Relaxed structures: PdIn2

Films of PdIn2 were cut with (010) or (100) faces. Each has the bulk's composition, and bare surfaces. The in-plane lattice was held at the bulk's, and all atoms relaxed.

PdIn2 (Fddd), relaxed in PBEsol:
{"group": "Fddd", "origin": 2, "cell": {"a": 5.438, "b": 9.802, "c": 18.016}, "sites": [["In", "16f", 0.125, 0.2863, 0.125], ["In", "16g", 0.125, 0.125, 0.5422], ["Pd", "16g", 0.125, 0.125, 0.2528]]}

The (010) surface of PdIn2 (Fddd), 12.3 Å film, relaxed in r2SCAN:
30
Lattice="9.4339 -0.0128 0 -1.5825 5.243 0 0 0 24.5417" pbc="T T F"
In 2.359 -0.003 6.537
In 8.514 0.534 7.3
In 4.054 4.689 7.3
Pd 4.05 1.746 7.497
Pd -0.916 3.49 7.497
In 1.567 2.618 8.133
In 6.284 2.612 8.714
Pd 8.724 1.959 9.829
Pd 3.844 3.264 9.829
In 3.805 0.385 9.876
In -0.67 4.852 9.876
In 7.075 -0.01 10.685
In 1.567 2.618 11.354
Pd -0.135 0.674 12.271
In 4.85 2.179 12.271
In 7.718 3.044 12.271
Pd 3.269 4.562 12.271
In 2.359 -0.003 13.188
In 7.075 -0.01 13.856
Pd 4.613 0.718 14.712
In 0.148 2.141 14.666
In 2.987 3.095 14.666
Pd 7.956 4.505 14.712
In 6.284 2.612 15.828
In 2.359 -0.003 16.409
Pd 3.945 2.097 17.045
Pd -0.81 3.139 17.045
In 8.575 0.333 17.242
In 3.994 4.89 17.242
In 1.567 2.618 18.005

The (010) surface of PdIn2 (Fddd), 12.3 Å film, relaxed in PBEsol:
30
Lattice="9.4095 -0.0001 0 -1.5714 5.2062 0 0 0 24.5417" pbc="T T F"
In 2.352 0 6.63
In 8.49 0.534 7.357
In 4.053 4.671 7.357
Pd 4.049 1.76 7.54
Pd -0.915 3.446 7.54
In 1.567 2.603 8.19
In 6.272 2.603 8.769
In 3.791 0.388 9.898
Pd 8.718 1.961 9.859
Pd 3.825 3.244 9.859
In -0.658 4.818 9.898
In 7.057 0 10.685
In 1.567 2.603 11.388
Pd -0.145 0.666 12.271
In 4.849 2.174 12.271
In 7.694 3.032 12.271
Pd 3.278 4.54 12.271
In 2.352 0 13.153
In 7.057 0 13.857
In 0.153 2.13 14.643
In 2.98 3.076 14.643
Pd 4.589 0.715 14.682
Pd 7.954 4.49 14.682
In 6.272 2.603 15.772
In 2.352 0 16.352
Pd 3.953 2.075 17.002
Pd -0.82 3.13 17.002
In 8.547 0.347 17.185
In 3.996 4.858 17.185
In 1.567 2.603 17.912

The (100) surface of PdIn2 (Fddd), 8.2 Å film, relaxed in r2SCAN:
36
Lattice="10.3058 -0.0521 0 -4.7516 8.7333 0 0 0 19.7977" pbc="T T F"
In 3.664 0.976 6.547
In 1.02 3.038 6.501
In -0.619 5.669 6.501
In -3.263 7.731 6.547
Pd 8.651 2.986 6.789
Pd 2.055 5.669 6.789
In 9.196 0.483 7.623
In 6.065 2.884 7.63
In 4.642 5.772 7.63
In 1.511 8.172 7.623
Pd 3.3 3.337 7.907
Pd -2.899 5.37 7.907
Pd 4.596 1.117 9.304
In 1.836 1.379 9.265
In -1.075 3.616 9.3
In 1.476 5.091 9.3
In -1.435 7.328 9.265
Pd 6.111 7.538 9.304
Pd -0.557 1.144 10.494
In 6.989 1.353 10.533
In 4.078 3.59 10.497
In 6.629 5.065 10.497
In 3.718 7.302 10.533
Pd 0.958 7.564 10.494
Pd 8.453 3.311 11.891
Pd 2.254 5.344 11.891
In 4.044 0.509 12.175
In 0.912 2.91 12.168
In -0.511 5.798 12.168
In -3.642 8.198 12.175
Pd 3.499 3.012 13.008
Pd -3.097 5.695 13.008
In 8.817 0.95 13.251
In 6.173 3.012 13.297
In 4.534 5.643 13.297
In 1.89 7.705 13.251

The (100) surface of PdIn2 (Fddd), 8.2 Å film, relaxed in PBEsol:
36
Lattice="10.2551 -0.0001 0 -4.6847 8.6104 0 0 0 19.7977" pbc="T T F"
In 1.026 2.966 6.534
In -0.583 5.645 6.534
In 3.694 0.924 6.571
In -3.251 7.686 6.571
Pd -1.631 3.054 6.791
Pd 2.074 5.557 6.791
In 9.12 0.575 7.679
In 6.073 2.876 7.658
In 4.625 5.734 7.658
In 1.578 8.036 7.679
Pd 3.322 3.29 7.902
Pd -2.88 5.321 7.902
Pd 4.578 1.119 9.295
In 1.831 1.392 9.274
In -1.051 3.587 9.308
In 1.493 5.024 9.308
In -1.388 7.218 9.274
Pd 6.12 7.492 9.295
Pd -0.549 1.119 10.503
In 6.958 1.392 10.523
In 4.077 3.587 10.49
In 6.621 5.024 10.49
In 3.739 7.218 10.523
Pd 0.992 7.492 10.503
Pd 8.45 3.29 11.896
Pd 2.248 5.321 11.896
In 3.992 0.575 12.118
In 0.946 2.876 12.139
In -0.503 5.734 12.139
In -3.549 8.036 12.118
Pd 3.496 3.054 13.006
Pd 7.201 5.557 13.006
In 8.822 0.924 13.226
In 1.876 7.686 13.226
In 6.154 2.966 13.264
In 4.544 5.645 13.264
